Relaxed structures: CaMg3

In CaMg3, every Mg atom was replaced by Al, In or Ba. Each began in the structure of CaMg3, and the atoms and the lattice relaxed within its symmetry.

CaMg3 (Fm-3m), relaxed in r2SCAN (VASP):
{"group": "Fm-3m", "cell": {"a": 7.453}, "sites": [["Ca", "4a", 0, 0, 0], ["Mg", "4b", 0, 0, 0.5], ["Mg", "8c", 0.25, 0.25, 0.25]]}

CaMg3 (Fm-3m), relaxed in SCAN (VASP):
{"group": "Fm-3m", "cell": {"a": 7.447}, "sites": [["Ca", "4a", 0, 0, 0], ["Mg", "4b", 0, 0, 0.5], ["Mg", "8c", 0.25, 0.25, 0.25]]}

CaAl3 (Fm-3m), unstable to distortion according to a learned potential, relaxed in PBEsol (VASP):
{"group": "Fm-3m", "cell": {"a": 6.824}, "sites": [["Al", "4b", 0, 0, 0.5], ["Al", "8c", 0.25, 0.25, 0.25], ["Ca", "4a", 0, 0, 0]]}

CaAl3 (Fm-3m), unstable to distortion according to a learned potential, relaxed in LDA (GPAW):
{"group": "Fm-3m", "cell": {"a": 6.757}, "sites": [["Al", "4b", 0, 0, 0.5], ["Al", "8c", 0.25, 0.25, 0.25], ["Ca", "4a", 0, 0, 0]]}

CaAl3 (Fm-3m), unstable to distortion according to a learned potential, relaxed in MS-B86bl (VASP):
{"group": "Fm-3m", "cell": {"a": 6.939}, "sites": [["Al", "4b", 0, 0, 0.5], ["Al", "8c", 0.25, 0.25, 0.25], ["Ca", "4a", 0, 0, 0]]}

CaIn3 (Fm-3m), unstable to distortion according to a learned potential, relaxed in PBEsol (VASP):
{"group": "Fm-3m", "cell": {"a": 7.466}, "sites": [["Ca", "4a", 0, 0, 0], ["In", "4b", 0, 0, 0.5], ["In", "8c", 0.25, 0.25, 0.25]]}

CaIn3 (Fm-3m), unstable to distortion according to a learned potential, relaxed in LDA (GPAW):
{"group": "Fm-3m", "cell": {"a": 7.33}, "sites": [["Ca", "4a", 0, 0, 0], ["In", "4b", 0, 0, 0.5], ["In", "8c", 0.25, 0.25, 0.25]]}

CaIn3 (Fm-3m), unstable to distortion according to a learned potential, relaxed in MS-B86bl (VASP):
{"group": "Fm-3m", "cell": {"a": 7.598}, "sites": [["Ca", "4a", 0, 0, 0], ["In", "4b", 0, 0, 0.5], ["In", "8c", 0.25, 0.25, 0.25]]}

CaBa3 (Fm-3m), relaxed in r2SCAN (VASP):
{"group": "Fm-3m", "cell": {"a": 9.798}, "sites": [["Ba", "4b", 0, 0, 0.5], ["Ba", "8c", 0.25, 0.25, 0.25], ["Ca", "4a", 0, 0, 0]]}

CaBa3 (Fm-3m), relaxed in LDA (GPAW):
{"group": "Fm-3m", "cell": {"a": 9.261}, "sites": [["Ba", "4b", 0, 0, 0.5], ["Ba", "8c", 0.25, 0.25, 0.25], ["Ca", "4a", 0, 0, 0]]}

CaBa3 (Fm-3m), relaxed in MS-B86bl (VASP):
{"group": "Fm-3m", "cell": {"a": 9.921}, "sites": [["Ba", "4b", 0, 0, 0.5], ["Ba", "8c", 0.25, 0.25, 0.25], ["Ca", "4a", 0, 0, 0]]}

CaBa3 (Fm-3m), relaxed in SCAN (VASP):
{"group": "Fm-3m", "cell": {"a": 9.781}, "sites": [["Ba", "4b", 0, 0, 0.5], ["Ba", "8c", 0.25, 0.25, 0.25], ["Ca", "4a", 0, 0, 0]]}

CaAl3 (Fm-3m), held on the lattice of CaMg3, relaxed in r2SCAN (VASP):
{"group": "Fm-3m", "cell": {"a": 7.453}, "sites": [["Al", "4b", 0, 0, 0.5], ["Al", "8c", 0.25, 0.25, 0.25], ["Ca", "4a", 0, 0, 0]]}

CaAl3 (Fm-3m), held on the lattice of CaMg3, relaxed in PBEsol (VASP):
{"group": "Fm-3m", "cell": {"a": 7.412}, "sites": [["Al", "4b", 0, 0, 0.5], ["Al", "8c", 0.25, 0.25, 0.25], ["Ca", "4a", 0, 0, 0]]}

CaAl3 (Fm-3m), held on the lattice of CaMg3, relaxed in LDA (GPAW):
{"group": "Fm-3m", "cell": {"a": 7.295}, "sites": [["Al", "4b", 0, 0, 0.5], ["Al", "8c", 0.25, 0.25, 0.25], ["Ca", "4a", 0, 0, 0]]}

CaAl3 (Fm-3m), held on the lattice of CaMg3, relaxed in MS-B86bl (VASP):
{"group": "Fm-3m", "cell": {"a": 7.569}, "sites": [["Al", "4b", 0, 0, 0.5], ["Al", "8c", 0.25, 0.25, 0.25], ["Ca", "4a", 0, 0, 0]]}
